Crystal record: Ba2GdTaO6 (I4/m)

The starting structure is Materials Project mp-1205549.

VASP relaxed the atoms and the lattice in PBE+U, with PBE PAW potentials (O, Ba_sv_GW, Gd, Ta_pv), a 520 eV cutoff, Gaussian smearing of 0.05 eV, U = 6 eV on Gd f and 5×5×5 k-points along the computed cell's own vectors. The spins are collinear and spin–orbit coupling is left out, so no moment has an orbital part. An atom's moment is the part within a sphere round it, so the atoms' moments needn't add up to the cell's. In a test, a search of spin orders like the one below ended with antiparallel spins for three in four known antiferromagnets, and with parallel ones for seven in eight ferromagnets.

Computing times, on virtual CPUs of a shared server
Method | k-points | Work | Runs | Total CPU time
PBE+U (VASP) | 5×5×5 | 1 cell of 10 atoms, relaxed | 7 | 13 h
A total includes any relaxation, mostly from another method's geometry, and further runs for band edges, spin states, other properties or references, whose cells and meshes can differ.

The PBE+U formation energy is against the pure elements, each relaxed by the same method. It includes the fitted corrections of Wang et al. (2021) that the Materials Project uses: −0.687 eV for each O. In a test on known compounds, such values lay typically 0.05 eV per atom from measured enthalpies, and over 0.18 in one case of ten. It doesn't show whether the crystal is stable against other compounds.

Property | Method and value
Net spin moment of the 10-atom cell | PBE+U gives 7.00 μB
Formation energy | PBE+U gives −3.567 eV/atom
Volume | PBE+U gives 15.69 Å³ per atom

In PBE+U the state given has parallel spins, and a gap at the computed k-points. Its spins started with sizes of 7 μB on Gd. The crystal was first relaxed from a start with parallel spins, and two other patterns of signs were then tried at that geometry. The first state is the one given. The nearest other had antiparallel spins that cancel, and lay within 1 meV per atom of Gd of it, above or below. So small a difference leaves the true order open. The relaxation kept the symmetry of the atoms and their starting spins. Any distortions of under 0.02 Å were then averaged out.

The crystal is tetragonal (I4/m). Its 10-atom cell in extended XYZ format, in Å:
10
Lattice="-3.0162 3.0162 4.3123 3.0162 -3.0162 4.3123 3.0162 3.0162 -4.3123" pbc="T T T"
O 1.17 1.641 0
O 1.846 1.375 4.312
O 4.392 1.17 0
O -1.375 1.846 4.312
O 0 0 2.016
O 0 0 6.608
Ba 0 3.016 2.156
Ba 3.016 0 2.156
Gd 0 0 4.312
Ta 0 0 0

Spin moments in μB, in the same order of atoms:
PBE+U: −0.01 −0.01 −0.01 −0.01 −0.01 −0.01 0.00 0.00 6.84 0.00